Relaxed structures: ZrNbN2

One point defect at a time was put into ZrNbN2: N vacancy (next to 6 Zr); Zr vacancy. The perfect cell has 32 atoms. Its lattice was held, and the atoms relaxed.

ZrNbN2 (P-3m1), relaxed in PBE (VASP):
{"group": "P-3m1", "cell": {"a": 3.08, "c": 11.082}, "sites": [["N", "1a", 0, 0, 0], ["N", "1b", 0, 0, 0.5], ["N", "2c", 0, 0, 0.2432], ["Nb", "2d", "1/3", "2/3", 0.8755], ["Zr", "2d", "1/3", "2/3", 0.3761]]}

A neutral N vacancy (next to 6 Zr) in ZrNbN2 (P-3m1), 32-atom cell, relaxed in PBE (VASP):
{"group": "P-3m1", "cell": {"a": 6.161, "c": 11.082}, "sites": [["N", "1a", 0, 0, 0], ["N", "2c", 0, 0, 0.2444], ["N", "3e", 0, 0.5, 0], ["N", "3f", 0, 0.5, 0.5], ["N", "6i", 0.0004, 0.5002, 0.7575], ["Nb", "2d", "1/3", "2/3", 0.8771], ["Nb", "6i", 0.1664, 0.3328, 0.1252], ["Zr", "2d", "1/3", "2/3", 0.3778], ["Zr", "6i", 0.1687, 0.3373, 0.6258]]}

A neutral Zr vacancy in ZrNbN2 (P-3m1), 32-atom cell, relaxed in PBE (VASP):
{"group": "P3m1", "cell": {"a": 6.161, "c": 11.082}, "sites": [["N", "1c", "2/3", "1/3", 0.0003], ["N", "1c", "2/3", "1/3", 0.2448], ["N", "1c", "2/3", "1/3", 0.4958], ["N", "1c", "2/3", "1/3", 0.7569], ["N", "3d", 0.1653, 0.3306, 0.9997], ["N", "3d", 0.1654, 0.3307, 0.7577], ["N", "3d", 0.1715, 0.3431, 0.2411], ["N", "3d", 0.1725, 0.3449, 0.5032], ["Nb", "1a", 0, 0, 0.8762], ["Nb", "1b", "1/3", "2/3", 0.1216], ["Nb", "3d", 0.3303, 0.1652, 0.1283], ["Nb", "3d", 0.5009, 0.0018, 0.8756], ["Zr", "1b", "1/3", "2/3", 0.6292], ["Zr", "3d", 0.0098, 0.5049, 0.3738], ["Zr", "3d", 0.3279, 0.164, 0.6204]]}
